Relaxed structures: Ge4S2SeTe

Sheets with different numbers of (001) layers were taken from layered Ge4S2SeTe, stacked as in the bulk. Indices refer to the conventional cell of the ordered crystal (Pm). Each sheet stands free in vacuum, and its atoms and in-plane lattice relaxed.

Ge4S2SeTe (Pm), relaxed in rev-vdW-DF2 (Quantum ESPRESSO):
{"group": "Pm", "cell": {"a": 4.277, "b": 3.912, "c": 11.394, "beta": 99.62}, "sites": [["Ge", "1a", 0.7154, 0, 0.3466], ["Ge", "1a", 0.8126, 0, 0.8814], ["Ge", "1b", 0.203, 0.5, 0.1091], ["Ge", "1b", 0.2455, 0.5, 0.6519], ["S", "1a", 0.5781, 0, 0.1307], ["S", "1b", 0.4355, 0.5, 0.8688], ["Se", "1a", 0.8264, 0, 0.6512], ["Te", "1b", 0.1835, 0.5, 0.3602]]}

A sheet of Ge4S2SeTe (Pm), 1 layer, relaxed in rev-vdW-DF2 (Quantum ESPRESSO):
8
Lattice="3.929 0 0 0 4.2358 0 0 0 21.6889" pbc="T T F"
S 1.964 2.073 6.598
Ge 0 3.701 6.59
Ge 1.964 1.729 8.999
Se 0 4.143 9.125
Te 1.964 2.002 12.309
Ge 0 0.04 12.612
S 0 4.045 15.016
Ge 1.964 2.432 15.064

A sheet of Ge4S2SeTe (Pm), 2 layers, relaxed in rev-vdW-DF2 (Quantum ESPRESSO):
16
Lattice="3.9171 0 0 0 4.2822 0 0 0 32.915" pbc="T T F"
Ge 0 3.958 6.541
S 1.959 2.339 6.581
Ge 1.959 1.968 8.986
Se 0 0.157 9.075
Te 1.959 2.036 12.343
Ge 0 0.066 12.509
S 0 4.157 14.932
Ge 1.959 2.585 15.144
Ge 0 1.352 17.732
S 1.959 4.039 17.88
Se 0 1.872 20.308
Ge 1.959 3.651 20.295
Te 1.959 3.548 23.614
Ge 0 1.577 23.865
S 0 1.366 26.269
Ge 1.959 4.044 26.359
